Relaxed structures: PtNi3Si4

In PtNi3Si4, every Ni atom was replaced by Co or Pd. Each began in the structure of PtNi3Si4, and the atoms and the lattice relaxed within its symmetry.

PtPd3Si4 (R3), unstable to distortion according to a learned potential, relaxed in r2SCAN (VASP):
{"group": "R3", "cell": {"a": 6.865, "c": 8.526}, "sites": [["Pd", "9b", 0.051, 0.6003, 0.2704], ["Pt", "3a", 0, 0, 0.1893], ["Si", "3a", 0, 0, 0.8316], ["Si", "9b", 0.1009, 0.3831, 0.056]]}

PtPd3Si4 (R3), unstable to distortion according to a learned potential, relaxed in PBEsol (VASP):
{"group": "R3", "cell": {"a": 6.841, "c": 8.398}, "sites": [["Pd", "9b", 0.0546, 0.6074, 0.2743], ["Pt", "3a", 0, 0, 0.1754], ["Si", "3a", 0, 0, 0.8382], ["Si", "9b", 0.1032, 0.3897, 0.0545]]}

PtPd3Si4 (R3), held on the lattice of PtNi3Si4, relaxed in r2SCAN (VASP):
{"group": "R3", "cell": {"a": 6.499, "c": 7.892}, "sites": [["Pd", "9b", 0.0471, 0.7746, 0.6118], ["Pt", "3a", 0, 0, 0.1628], ["Si", "3a", 0, 0, 0.8452], ["Si", "9b", 0.0987, 0.3952, 0.0522]]}

PtPd3Si4 (R3), held on the lattice of PtNi3Si4, relaxed in PBEsol (VASP):
{"group": "R3", "cell": {"a": 6.494, "c": 7.899}, "sites": [["Pd", "9b", 0.0471, 0.7745, 0.6121], ["Pt", "3a", 0, 0, 0.1619], ["Si", "3a", 0, 0, 0.8443], ["Si", "9b", 0.0999, 0.3957, 0.0525]]}
